Sr4GeS5 (I4)

The starting structure is a calculated one from the Alexandria database (agm003658668).

We optimised the atoms and lattice with plane-wave HSE06 in our DFT code, keeping the symmetry. We then ran PBEsol+SOC (GPAW) on the result. For comparison we relaxed it with r2SCAN (our DFT code) and the machine-learned potential PET-OMat-S.

Computing times, on virtual CPUs of a shared AMD EPYC server
Method | k-points | One run
HSE06 (our DFT code) | 4×4×4 | 68 s on 2 CPUs
r2SCAN (our DFT code) | 5×5×5 | 72 s on 1 CPU
PBEsol+SOC (GPAW) | 5×5×5 | not given
r2SCAN+rVV10 (our DFT code) | 5×5×5 | 38 s on 1 CPU
TM (VASP) | 5×5×5 | not given
HSE12s (our DFT code) | 3×3×3 | 75 s on 1 CPU
PET-OMat-S | n/a | under 1 s on 1 CPU
One run is the wall time to compute the 10-atom cell from scratch, at fixed geometry with those k-points, plus any analysis of its bands, orbitals and charges, which differs between methods. Semilocal runs correct the energies, forces and stresses of HSE06 (our DFT code) and HSE12s (our DFT code) for a coarse k-mesh, and a single run's time leaves them out.

The formation energy's elemental references include the S8 molecule.

The crystal is tetragonal (I4). Its primitive cell in fractional coordinates:
a, b, c = 7.293, 7.293, 7.293 Å; α, β, γ = 99.74°, 99.74°, 131.43°
S 0.9271 0.9271 0
S 0.6001 0.7963 0.391
S 0.2092 0.6001 0.8038
S 0.4053 0.2092 0.609
S 0.7963 0.4053 0.1962
Ge 0.5346 0.5346 0
Sr 0.1019 0.3008 0.4011
Sr 0.7008 0.1019 0.8011
Sr 0.8997 0.7008 0.5989
Sr 0.3008 0.8997 0.1989

Sr has 6 S at 2.97 to 3.05 Å; Ge has 5 S at 2.35 to 2.91 Å.

Property | Method and value
Band gap (eV) | HSE06 gives 3.20, r2SCAN gives 2.80, PBEsol+SOC gives 2.35
Formation energy (eV/atom) | HSE06 gives −1.878, r2SCAN gives −2.004, PET-OMat-S gives −1.750
Volume per atom (Å³) | HSE06 gives 26.51, r2SCAN gives 26.62, PET-OMat-S gives 26.93
Harmonic-mean hole mass (m_e) | r2SCAN gives 1.81
Highest TO phonon at Γ (cm⁻¹) | HSE06 gives 279, r2SCAN gives 276, PET-OMat-S gives 260

In HSE06 the gap is indirect.

At 0 K, HSE06 finds it unstable, with imaginary vibration at the zone centre (down to 45i cm⁻¹), though PBEsol in our DFT code finds no imaginary vibration at the zone centre.